Computed properties of Nb3MoW (Cmcm)

Nb3MoW was built from Nb3Mo2 (I4/mmm) by replacing 50% of the Mo by W in an ordered pattern.

Method
We optimised the atoms and lattice with plane-wave r2SCAN, keeping the symmetry. For comparison we relaxed it with the hybrid HSE06, PBEsol and the machine-learned potential PET-OMAD-S.

Computing times, on virtual CPUs of a shared AMD EPYC server
Method | k-points | One run
r2SCAN | 7×7×7 | 83 s on 1 CPU
PBEsol | 7×7×7 | 41 s on 1 CPU
r2SCAN+rVV10+SOC | 7×7×7 | 83 s on 2 CPUs
HSEsol | 7×7×7 | 86 s on 8 CPUs
HSE06 | 7×7×7 | 80 s on 12 CPUs
PET-OMAD-S | n/a | under 1 s on 1 CPU
One run is the wall time to compute the 10-atom cell from scratch, at fixed geometry with those k-points, plus any analysis of its bands, orbitals and charges, which differs between methods.

HSE06 tends to make a metal's bands too wide and its moments too large, so a GGA is often nearer to measurement. The density of states is a broadened average over interpolated bands, and can be 20% or more from the value at the Fermi level itself.

Structure
data_Nb3MoW
_symmetry_space_group_name_H-M 'Cmcm'
_symmetry_Int_Tables_number 63
_cell_length_a 4.573
_cell_length_b 16.253
_cell_length_c 4.573
_cell_angle_alpha 90
_cell_angle_beta 90
_cell_angle_gamma 90
loop_
_atom_site_label
_atom_site_fract_x
_atom_site_fract_y
_atom_site_fract_z
Nb1 0 0.2498 0.75
Nb2 0 0.0534 0.75
Nb3 0 0.554 0.25
W1 0 0.1499 0.25
Mo1 0 0.3497 0.25

Stability
At 0 K, r2SCAN finds no imaginary vibration at the zone centre.

Properties
Property | r2SCAN | HSE06 | PBEsol | PET-OMAD-S
Formation energy (eV/atom) | −0.076 | −0.079 | −0.078 | −0.066
Volume per atom (Å³) | 16.99 | 16.80 | 16.60 | 16.65
Bulk modulus (GPa) | n/a | n/a | 227 | 193
Density of states within 0.4 eV of E_F (states/eV per atom) | 0.86 | 0.73 | 0.85 | n/a
Shear modulus (GPa) | n/a | n/a | 74 | 55
Debye temperature from elasticity (K) | n/a | n/a | 337 | 292

It has no band gap in r2SCAN. It has none in HSEsol or HSE06 either.